Computed properties of Hf4TaSe5Te5 (P3m1)

The starting structure is that of HfSe2 (P-3m1), with 1/5 of the Hf replaced by Ta and 1/2 of the Se replaced by Te in one ordered arrangement.

Structure relaxed by r2SCAN+rVV10 in the program VASP. Also run on that structure: the hybrid HSE06 (VASP). Relaxed separately: rev-vdW-DF2 (VASP).

Computing times, on virtual CPUs of a shared Intel Xeon server
Method | k-points | One run
r2SCAN+rVV10 (VASP) | 9×9×1 | 4.4 min on 8 CPUs
rev-vdW-DF2 (VASP) | 9×9×1 | 3.3 min on 12 CPUs
r2SCAN-L (VASP) | 9×9×1 | 5.1 min on 2 CPUs
LAK (VASP) | 9×9×1 | 40 min on 2 CPUs
HSE06 (VASP) | 8×8×1 | 21 min on 16 CPUs
One run is the wall time to compute the 15-atom cell from scratch, at fixed geometry with those k-points, plus any analysis of its bands, orbitals and charges, which differs between methods. HSE06 (VASP) takes its exact exchange from every second k-point along each axis.

HSE06 tends to make a metal's bands too wide and its moments too large, so a GGA is often nearer to measurement. The density of states is a broadened average over interpolated bands, and can be 20% or more from the value at the Fermi level itself. The k-mesh alone can make changes of about 3% in the density of states, so its trend here is hardly resolved.

The crystal is trigonal (P3m1). Its primitive cell in POSCAR format:
Hf4TaSe5Te5
1.0
3.8079 0 0
-1.9039 3.2977 0
0 0 32.6797
Se Te Hf Ta
5 5 4 1
Direct
0.6667 0.3333 0.1489
0.3333 0.6667 0.0544
0.6667 0.3333 0.3498
0.6667 0.3333 0.5508
0.6667 0.3333 0.7497
0.3333 0.6667 0.2511
0.3333 0.6667 0.452
0.3333 0.6667 0.653
0.6667 0.3333 0.9522
0.3333 0.6667 0.849
0 0 0.0089
0 0 0.1943
0 0 0.3953
0 0 0.5963
0 0 0.7944

Formation energy (eV/atom): r2SCAN+rVV10 gives −1.114, rev-vdW-DF2 gives −0.953
Volume per atom (Å³): r2SCAN+rVV10 gives 27.36, rev-vdW-DF2 gives 26.75
Density of states within 0.4 eV of E_F (states/eV per atom): r2SCAN+rVV10 gives 0.28, HSE06 gives 0.17, rev-vdW-DF2 gives 0.34

It has no band gap in r2SCAN+rVV10, and the states at the Fermi level are mainly Ta d and Hf d. It has none in HSE06 either.